Y5InAl4 (P4/mmm)

The starting structure is a calculated one from the Alexandria database (agm003640498).

How was it computed?
r2SCAN: meta-GGA DFT (our DFT code), gave the structure
PBEsol: plane-wave DFT (our DFT code), relaxed for itself
PET-OMAD-S: machine-learned potential, relaxed for itself

Computing times, on virtual CPUs of a shared AMD EPYC server
Method | k-points | One run
r2SCAN (our DFT code) | 9×9×2 | 37 s on 1 CPU
r2SCAN (VASP) | 9×9×2 | not given
PBEsol (our DFT code) | 9×9×2 | 26 s on 1 CPU
r2SCAN (our DFT code, second run) | 9×9×2 | 24 s on 1 CPU
HSE06 (our DFT code) | 9×9×2 | 45 s on 6 CPUs
PET-OMAD-S | n/a | under 1 s on 1 CPU
One run is the wall time to compute the 10-atom cell from scratch, at fixed geometry with those k-points, plus any analysis of its bands, orbitals and charges, which differs between methods.

The density of states is a broadened average over interpolated bands, and can be 20% or more from the value at the Fermi level itself.

What does the calculation predict?
Property | r2SCAN | PBEsol | PET-OMAD-S
Formation energy (eV/atom) | −0.490 | −0.461 | −0.457
Volume per atom (Å³) | 23.97 | 23.18 | 23.20
Bulk modulus (GPa) | n/a | 68 | 60
Density of states at E_F (states/eV per atom) | 0.34 | 0.35 | n/a
Shear modulus (GPa) | n/a | 33 | 32
Highest phonon at Γ (cm⁻¹) | n/a | 238 | 236

It has no band gap in r2SCAN, and the states at the Fermi level are mainly Y d. It has none in HSE06 either.

What is known of its stability?
At 0 K, PBEsol finds no imaginary vibration at the zone centre.

Where are the atoms?
data_Y5InAl4
_symmetry_space_group_name_H-M 'P4/mmm'
_symmetry_Int_Tables_number 123
_cell_length_a 3.607
_cell_length_b 3.607
_cell_length_c 18.419
_cell_angle_alpha 90
_cell_angle_beta 90
_cell_angle_gamma 90
loop_
_atom_site_label
_atom_site_fract_x
_atom_site_fract_y
_atom_site_fract_z
Al1 0.5 0.5 0.097
Al2 0.5 0.5 0.2926
Y1 0 0 0
Y2 0 0 0.1941
Y3 0 0 0.3914
In1 0.5 0.5 0.5